Crystal record: TiW2VO8 (Cm)

TiW2VO8 was modelled from Ti3VO8 (Cm; itself made from TiO2 by substitution) by replacing 66.7% of the Ti by W in an ordered pattern.

How was it computed?
The geometry is from PBEsol (420 eV cutoff) under symmetry constraints. Values from the machine-learned potential PET-OMat-S follow a separate relaxation.

Computing times, on virtual CPUs of a shared Intel Xeon (Granite Rapids) server
Method | k-points | One run
PBEsol | 9×9×5 | 2.1 min on 8 CPUs
r2SCAN | 9×9×5 | 2.5 min on 6 CPUs
HSE06 | 5×5×3 | 4.2 min on 8 CPUs
PET-OMat-S | n/a | under 1 s on 1 CPU
One run is the wall time to compute the 12-atom cell from scratch, at fixed geometry with those k-points, plus any analysis of its bands, orbitals and charges, which differs between methods.

Bulk TiW2VO8 was computed with parallel spins. At its relaxed geometry under PBEsol, one antiparallel start ends about 50 meV per magnetic atom higher, and no other order was tried.

Where are the atoms?
{"space_group": "Cm (No. 8)", "abc_angstrom": [12.352, 3.859, 6.463], "angles": [90, 110.79, 90], "sites": [["O", "2a", 0.0631, 0, 0.3345], ["O", "2a", 0.6265, 0, 0.6665], ["O", "2a", 0.1458, 0, 0.9783], ["O", "2a", 0.9376, 0, 0.6703], ["O", "2a", 0.7361, 0, 0.3522], ["O", "2a", 0.854, 0, 0.0134], ["O", "2a", 0.2711, 0, 0.6816], ["O", "2a", 0.3818, 0, 0.3314], ["W", "2a", 0.7925, 0, 0.7179], ["Ti", "2a", 0.1956, 0, 0.2579], ["W", "2a", 0.9064, 0, 0.3408], ["V", "2a", 0.0895, 0, 0.655]]}

What is known of its stability?
At 0 K, PET-OMat-S finds no imaginary vibration at the zone centre.

What does the calculation predict?
Property | Method and value
Formation energy (eV/atom) | PBEsol gives −2.323
Spin moment per atom (μB) | PBEsol gives 0.08
Volume per atom (Å³) | PBEsol gives 12.00, PET-OMat-S gives 13.48
Bulk modulus (GPa) | PET-OMat-S gives 159

It has no band gap in PBEsol, and the states at the Fermi level are mainly W d and V d.